Relaxed structures: Ga8TeSe3S4

The amount of As in Ga8TeSe3S4 was varied, by putting it in place of one Se atom (site 3 of 3) in cells of 64 and 32 atoms. In each cell the atoms and the lattice relaxed.

Ga8TeSe3S4 (Cm), relaxed in rVV10:
{"group": "Cm", "cell": {"a": 32.766, "b": 3.795, "c": 6.549, "beta": 101.52}, "sites": [["Ga", "2a", 0.0902, 0, 0.4146], ["Ga", "2a", 0.0908, 0.5, 0.9367], ["Ga", "2a", 0.1676, 0, 0.4942], ["Ga", "2a", 0.1677, 0.5, 0.0075], ["Ga", "2a", 0.3318, 0.5, 0.4975], ["Ga", "2a", 0.3319, 0, 0.9981], ["Ga", "2a", 0.4091, 0, 0.0761], ["Ga", "2a", 0.4091, 0.5, 0.5743], ["S", "2a", 0.0578, 0.5, 0.2252], ["S", "2a", 0.2004, 0.5, 0.3677], ["S", "2a", 0.2999, 0.5, 0.1325], ["S", "2a", 0.3, 0, 0.6321], ["Se", "2a", 0.2043, 0, 0.8705], ["Se", "2a", 0.4463, 0, 0.7796], ["Se", "2a", 0.4469, 0.5, 0.2783], ["Te", "2a", 0.0461, 0, 0.7151]]}

Ga8TeSe3S4 (Cm), relaxed in HSE06+D3(BJ):
{"group": "Cm", "cell": {"a": 31.979, "b": 3.688, "c": 6.362, "beta": 101.43}, "sites": [["Ga", "2a", 0.0895, 0, 0.4126], ["Ga", "2a", 0.0904, 0.5, 0.9378], ["Ga", "2a", 0.1673, 0, 0.4931], ["Ga", "2a", 0.1676, 0.5, 0.0082], ["Ga", "2a", 0.332, 0, 0.9984], ["Ga", "2a", 0.3322, 0.5, 0.4975], ["Ga", "2a", 0.4097, 0, 0.0768], ["Ga", "2a", 0.4099, 0.5, 0.5742], ["S", "2a", 0.0563, 0.5, 0.2247], ["S", "2a", 0.2007, 0.5, 0.3688], ["S", "2a", 0.2998, 0.5, 0.1324], ["S", "2a", 0.3001, 0, 0.6321], ["Se", "2a", 0.2039, 0, 0.8697], ["Se", "2a", 0.4471, 0, 0.7801], ["Se", "2a", 0.4479, 0.5, 0.2783], ["Te", "2a", 0.0457, 0, 0.7152]]}

As substituting for Se (site 3 of 3) in Ga8TeSe3S4 (Cm), 8.33% As, relaxed in r2SCAN+D3(BJ):
64
Lattice="-1.2456 -7.4458 6.3049 1.2401 -7.4473 -6.3077 16.1872 1.8675 -0.0664" pbc="T T T"
Ga 11.825 -5.582 -5.337
Ga 14.223 -5.581 -4.884
Ga 3.788 -5.648 -4.675
Ga 6.204 -5.576 -4.244
As 2.419 -7.445 -3.89
Se 10.278 -9.3 -3.42
Se 10.277 -5.582 -3.421
S 6.981 -7.446 -2.996
S 7.026 -3.731 -2.989
Te 15.144 -9.306 -2.446
Te 15.164 -5.581 -2.45
Te 15.146 -1.858 -2.443
Ga 11.181 -11.166 -2.11
Ga 11.187 -7.44 -2.11
Ga 11.188 -3.724 -2.109
Ga 3.245 -11.159 -1.555
Ga 13.549 -11.167 -1.603
Ga 3.2 -7.448 -1.631
Ga 13.56 -7.438 -1.601
Ga 3.251 -3.732 -1.56
Ga 13.56 -3.725 -1.6
Ga 5.629 -11.166 -1.076
Ga 5.589 -7.447 -1.071
Ga 5.635 -3.724 -1.079
Se 1.918 -13.019 -0.737
Se 1.916 -9.313 -0.686
Se 1.924 -5.577 -0.685
Se 1.929 -1.871 -0.735
S 9.772 -11.166 -0.239
S 9.775 -7.442 -0.242
S 9.775 -3.718 -0.241
S 9.776 0.007 -0.236
S 6.393 -13.031 0.165
S 6.405 -9.305 0.167
S 6.401 -5.587 0.166
S 6.391 -1.859 0.168
S 14.163 -11.167 0.626
S 14.164 -7.442 0.628
S 14.165 -3.72 0.63
S 14.166 0.005 0.629
Ga 10.582 -9.304 0.963
Ga 10.582 -5.58 0.965
Ga 10.582 -1.856 0.967
Ga 12.977 -9.305 1.419
Ga 12.975 -5.581 1.422
Ga 12.977 -1.857 1.421
Ga 2.637 -9.305 1.626
Ga 2.638 -5.585 1.63
Ga 2.544 -1.797 1.633
Ga 5.019 -9.303 2.086
Ga 5.021 -5.587 2.089
Ga 4.962 -1.865 2.066
Se 1.279 -11.15 2.423
Se 1.273 -7.445 2.418
Se 1.283 -3.739 2.427
Se 9.042 -9.306 2.885
Se 9.035 -5.578 2.883
S 5.807 -7.446 3.33
S 5.779 -3.713 3.32
Te 13.902 -5.581 3.863
Ga 9.939 -7.44 4.197
Ga 2.002 -7.442 4.748
Ga 12.307 -7.44 4.705
Ga 4.388 -7.442 5.221

As substituting for Se (site 3 of 3) in Ga8TeSe3S4 (Cm), 8.33% As, relaxed in rVV10:
64
Lattice="-1.2745 -7.6108 6.4442 1.2675 -7.6113 -6.4462 16.219 1.9103 -0.1341" pbc="T T T"
Ga 11.841 -5.704 -5.505
Ga 14.285 -5.703 -5.038
Ga 3.785 -5.786 -4.786
Ga 6.25 -5.702 -4.355
As 2.353 -7.608 -4.002
Se 10.26 -9.506 -3.543
Se 10.26 -5.705 -3.543
S 7.057 -7.609 -3.079
S 7.095 -3.81 -3.073
Te 15.236 -5.704 -2.551
Te 15.226 -9.51 -2.546
Te 15.229 -1.899 -2.544
Ga 11.185 -11.411 -2.202
Ga 11.189 -7.605 -2.202
Ga 11.19 -3.805 -2.202
Ga 13.601 -11.412 -1.685
Ga 3.197 -7.611 -1.706
Ga 13.606 -7.606 -1.683
Ga 13.608 -3.804 -1.681
Ga 3.249 -11.406 -1.604
Ga 3.255 -3.811 -1.609
Ga 5.678 -11.413 -1.115
Ga 5.629 -7.61 -1.116
Ga 5.686 -3.802 -1.118
Se 1.888 -13.306 -0.768
Se 1.899 -1.911 -0.767
Se 1.886 -9.517 -0.72
Se 1.894 -5.698 -0.72
S 9.75 -11.412 -0.292
S 9.753 -7.606 -0.294
S 9.755 -3.8 -0.292
S 9.755 0.006 -0.289
S 6.45 -13.319 0.152
S 6.463 -9.512 0.154
S 6.461 -5.706 0.153
S 6.451 -1.898 0.153
S 14.222 -11.415 0.591
S 14.225 -7.607 0.592
S 14.225 -3.801 0.593
S 14.226 0.006 0.593
Ga 10.573 -9.51 0.936
Ga 10.575 -5.704 0.938
Ga 10.574 -1.897 0.94
Ga 13.015 -9.51 1.406
Ga 13.015 -5.704 1.407
Ga 13.016 -1.898 1.408
Ga 2.619 -9.511 1.643
Ga 2.62 -5.705 1.646
Ga 2.514 -1.821 1.659
Ga 5.047 -9.511 2.111
Ga 5.05 -5.706 2.113
Ga 4.981 -1.901 2.093
Se 1.23 -11.395 2.461
Se 1.228 -7.608 2.454
Se 1.235 -3.82 2.464
Se 8.997 -9.51 2.901
Se 8.994 -5.701 2.9
S 5.842 -7.609 3.38
S 5.821 -3.795 3.374
Te 13.957 -5.704 3.901
Ga 9.916 -7.605 4.244
Ga 1.976 -7.605 4.837
Ga 12.331 -7.604 4.762
Ga 4.408 -7.606 5.321

As substituting for Se (site 3 of 3) in Ga8TeSe3S4 (Cm), 8.33% As, relaxed in HSE06+D3(BJ):
64
Lattice="-1.2344 -7.3925 6.2635 1.2343 -7.3921 -6.263 15.8051 1.8482 -0.1197" pbc="T T T"
Ga 11.556 -5.545 -5.344
Ga 13.955 -5.544 -4.893
Ga 3.666 -5.609 -4.654
Ga 6.082 -5.54 -4.224
As 2.276 -7.391 -3.882
Se 10.018 -9.237 -3.438
Se 10.012 -5.547 -3.441
S 6.872 -7.391 -2.986
S 6.909 -3.706 -2.98
Te 14.861 -9.241 -2.463
Te 14.886 -5.544 -2.472
Te 14.859 -1.848 -2.463
Ga 10.91 -11.089 -2.126
Ga 10.918 -7.388 -2.129
Ga 10.916 -3.704 -2.129
Ga 3.138 -11.076 -1.567
Ga 13.275 -11.089 -1.615
Ga 3.096 -7.391 -1.64
Ga 13.287 -7.385 -1.617
Ga 3.138 -3.707 -1.567
Ga 13.285 -3.705 -1.617
Ga 5.521 -11.085 -1.084
Ga 5.48 -7.391 -1.079
Ga 5.52 -3.698 -1.084
Se 1.814 -12.924 -0.746
Se 1.809 -9.244 -0.698
Se 1.808 -5.539 -0.698
Se 1.812 -1.859 -0.746
S 9.497 -11.091 -0.274
S 9.503 -7.393 -0.279
S 9.503 -3.696 -0.277
S 9.497 0.001 -0.273
S 6.279 -12.937 0.157
S 6.295 -9.236 0.153
S 6.295 -5.546 0.152
S 6.28 -1.847 0.156
S 13.92 -11.091 0.596
S 13.917 -7.392 0.597
S 13.917 -3.698 0.596
S 13.919 0.001 0.596
Ga 10.324 -9.242 0.913
Ga 10.322 -5.545 0.916
Ga 10.322 -1.847 0.917
Ga 12.72 -9.243 1.368
Ga 12.717 -5.545 1.372
Ga 12.719 -1.847 1.369
Ga 2.53 -9.24 1.602
Ga 2.531 -5.544 1.602
Ga 2.432 -1.782 1.609
Ga 4.848 -1.851 2.038
Ga 4.914 -9.239 2.059
Ga 4.915 -5.545 2.059
Se 1.164 -11.07 2.387
Se 1.165 -7.392 2.382
Se 1.165 -3.714 2.387
Se 8.789 -9.245 2.824
Se 8.782 -5.543 2.822
S 5.698 -7.392 3.295
S 5.676 -3.684 3.283
Te 13.626 -5.545 3.803
Ga 9.675 -7.391 4.138
Ga 12.04 -7.392 4.648
Ga 1.9 -7.393 4.699
Ga 4.286 -7.392 5.174

As substituting for Se (site 3 of 3) in Ga8TeSe3S4 (Cm), 16.7% As, relaxed in r2SCAN+D3(BJ):
32
Lattice="-1.2363 -3.7349 6.3316 -1.2409 3.7355 6.331 -14.7689 1.8767 -6.2386" pbc="T T T"
As -13.631 1.877 -3.812
Ga -12.838 1.88 -1.567
Ga -10.459 1.878 -1.002
Se -14.097 0.024 -0.614
Se -14.103 3.733 -0.614
S -6.34 1.866 -0.159
S -9.684 0.011 0.249
Ga -5.537 -0.001 1.047
Ga -3.141 -0.002 1.499
Ga -13.503 -0.07 1.742
Ga -13.503 3.826 1.741
Ga -11.09 0.002 2.166
Ga -11.092 3.75 2.163
Se -14.735 1.878 2.526
Se -7.076 -0.001 2.976
Se -7.072 3.734 2.981
S -10.292 -1.858 3.413
S -10.311 1.877 3.405
Te -2.212 0.001 3.94
Ga -6.174 -1.864 4.293
Ga -6.177 1.864 4.293
Ga -3.803 -1.861 4.803
Ga -3.805 1.861 4.803
Ga -14.067 1.878 4.86
Ga -11.68 1.876 5.335
S -7.582 1.866 6.171
S -10.918 0.01 6.581
S -3.199 -1.867 7.035
S -3.2 1.866 7.034
Ga -6.776 0 7.379
Ga -4.38 0 7.834
Te -3.465 0.001 10.283

As substituting for Se (site 3 of 3) in Ga8TeSe3S4 (Cm), 16.7% As, relaxed in rVV10:
32
Lattice="-1.2632 -3.8155 6.4699 -1.2711 3.8174 6.4695 -14.8096 1.9238 -6.3163" pbc="T T T"
As -13.733 1.921 -3.857
Ga -12.89 1.925 -1.571
Ga -10.468 1.923 -0.978
Se -14.18 0.028 -0.585
Se -14.187 3.818 -0.586
S -6.409 1.909 -0.148
S -9.672 0.016 0.3
Ga -5.594 0.001 1.083
Ga -3.152 0.001 1.55
Ga -13.583 -0.074 1.827
Ga -13.586 3.921 1.826
Ga -11.119 0.008 2.255
Ga -11.124 3.835 2.253
Se -14.84 1.922 2.626
Se -7.167 0.001 3.058
Se -7.168 3.818 3.06
S -10.301 -1.893 3.529
S -10.318 1.924 3.523
Te -2.209 0.004 4.044
Ga -6.244 -1.903 4.403
Ga -6.249 1.909 4.403
Ga -3.826 -1.903 4.924
Ga -3.831 1.909 4.924
Ga -14.143 1.924 5.011
Ga -11.708 1.923 5.498
S -7.679 1.908 6.321
S -10.936 0.017 6.77
S -3.213 -1.904 7.202
S -3.215 1.912 7.202
Ga -6.86 0.003 7.555
Ga -4.416 0.004 8.024
Te -3.481 0.005 10.523

As substituting for Se (site 3 of 3) in Ga8TeSe3S4 (Cm), 16.7% As, relaxed in HSE06+D3(BJ):
32
Lattice="-1.2223 -3.7028 6.2856 -1.2221 3.7107 6.2903 -14.4253 1.8487 -6.166" pbc="T T T"
As -13.401 1.847 -3.755
Ga -12.578 1.838 -1.527
Ga -10.203 1.847 -0.971
Se -13.861 0.005 -0.586
Se -13.846 3.679 -0.583
S -6.239 1.86 -0.151
S -9.425 -0.006 0.272
Ga -5.422 0.005 1.039
Ga -3.024 0.007 1.482
Ga -13.247 -0.077 1.753
Ga -13.255 3.776 1.758
Ga -10.836 -0.005 2.171
Ga -10.838 3.715 2.177
Se -14.498 1.847 2.529
Se -6.954 0.006 2.957
Se -6.945 3.712 2.968
S -10.033 -1.855 3.409
S -10.048 1.855 3.404
Te -2.098 0.009 3.907
Ga -6.057 -1.842 4.272
Ga -6.058 1.852 4.274
Ga -3.688 -1.836 4.782
Ga -13.803 1.852 4.847
Ga -3.688 1.85 4.786
Ga -11.417 1.857 5.319
S -7.46 1.859 6.137
S -10.661 0 6.56
S -3.05 -1.842 6.995
S -3.052 1.863 6.998
Ga -6.64 0.007 7.331
Ga -4.242 0.009 7.782
Te -3.346 0.01 10.22
